Relaxed structures: Na6SbBi

In Na6SbBi, every Na atom was replaced by Li, K, Ag or In. Each began in the structure of Na6SbBi, and the atoms and the lattice relaxed within its symmetry.

Li6SbBi (P-6m2), relaxed in PBE:
{"group": "P-6m2", "cell": {"a": 4.736, "c": 8.424}, "sites": [["Bi", "1c", "1/3", "2/3", 0], ["Li", "1a", 0, 0, 0], ["Li", "1b", 0, 0, 0.5], ["Li", "2h", "1/3", "2/3", 0.3405], ["Li", "2i", "2/3", "1/3", 0.1653], ["Sb", "1f", "2/3", "1/3", 0.5]]}

Ag6SbBi (P-6m2), held on the lattice of Na6SbBi, relaxed in PBE:
{"group": "P-6m2", "cell": {"a": 5.425, "c": 9.652}, "sites": [["Ag", "1a", 0, 0, 0], ["Ag", "1b", 0, 0, 0.5], ["Ag", "2h", "1/3", "2/3", 0.3501], ["Ag", "2i", "2/3", "1/3", 0.1537], ["Bi", "1c", "1/3", "2/3", 0], ["Sb", "1f", "2/3", "1/3", 0.5]]}
